Crystal record: Hf2CrN (Immm)

This crystal was modelled from Hf2TiN (Immm) by replacing Ti by Cr.

Our DFT code relaxed the cell in PBEsol, with our DFT code's soft PAW datasets, plane waves to 420 eV, Gaussian smearing of 0.1 eV. A copy was also relaxed with the hybrid HSE06 (our DFT code), the machine-learned potential PET-OMat-S and r2SCAN (our DFT code).

Computing times, on virtual CPUs of a shared AMD EPYC server
Method | k-points | One run
PBEsol (our DFT code) | 12×12×12 | 93 s on 1 CPU
r2SCAN (our DFT code) | 12×12×12 | 1.9 min on 1 CPU
MN15-L (VASP) | 12×12×12 | not given
HSE06 (our DFT code) | 10×10×10 | 51 s on 12 CPUs
PET-OMat-S | n/a | under 1 s on 1 CPU
PBEsol+DMFT (w2dynamics) | 12×12×12 | not given
One run is the wall time to compute the 4-atom cell from scratch, at fixed geometry with those k-points, plus any analysis of its bands, orbitals and charges, which differs between methods. DMFT's k-points and times are for primitive cells, which can have fewer atoms, and one run covers its bands and all the iterations of its loop.

The Fermi velocity is from interpolated bands, which at times puts it 10 to 20% too low. HSE06 tends to make a metal's bands too wide and its moments too large, so a GGA is often nearer to measurement. The density of states is a broadened average over interpolated bands, and can be 20% or more from the value at the Fermi level itself. The spins were started parallel, and another order may lie lower. A review of the runs doubts the highest phonon at Γ, spin moment per atom, volume per atom, formation energy, density of states and mean Fermi velocity from r2SCAN (our DFT code), as the run may have ended in a false, metastable or unconverged electronic or spin state.

The crystal is orthorhombic (Immm). Its primitive cell in extended XYZ format, in Å:
4
Lattice="-3.2277 0 0 0 3.676 0 1.6138 -1.838 -4.9845" pbc="T T T"
N 0 1.838 0
Cr 0 0 0
Hf -1.614 1.838 -1.532
Hf 0 0 -3.453

At 0 K, PBEsol finds no imaginary vibration at the zone centre, though r2SCAN finds it unstable against strain.

Formation energy (eV/atom): PBEsol gives −0.760, PET-OMat-S gives −0.685
Spin moment per atom (μB): PBEsol gives 0.08, HSE06 gives 0.60, r2SCAN gives 0.24
Volume per atom (Å³): PBEsol gives 14.79, PET-OMat-S gives 15.33
Bulk modulus (GPa): PBEsol gives 180, PET-OMat-S gives 148
Density of states at E_F (states/eV per atom): PBEsol gives 0.75, HSE06 gives 0.43, r2SCAN gives 0.60
Shear modulus (GPa): PBEsol gives 83, PET-OMat-S gives 63
Debye temperature from elasticity (K): PBEsol gives 359, PET-OMat-S gives 315
Highest phonon at Γ (cm⁻¹): PBEsol gives 823, PET-OMat-S gives 768
Mean Fermi velocity (10⁵ m/s): PBEsol gives 2.4, r2SCAN gives 3.1

It has no band gap in PBEsol, and the states at the Fermi level are mainly Cr d and Hf d. It has none in HSE06 either. Dynamical mean-field theory (PBEsol+DMFT in w2dynamics; U = 5.7 eV and J = 0.7 eV on Cr d; a static U of 6 eV on N p) describes the paramagnet at 600 K. Such results depend on U and J, and some true Mott insulators stay metals. The paramagnet is a Fermi liquid. It has a mass enhancement of 1.6 and unscreened d moments of up to 0.8 μB.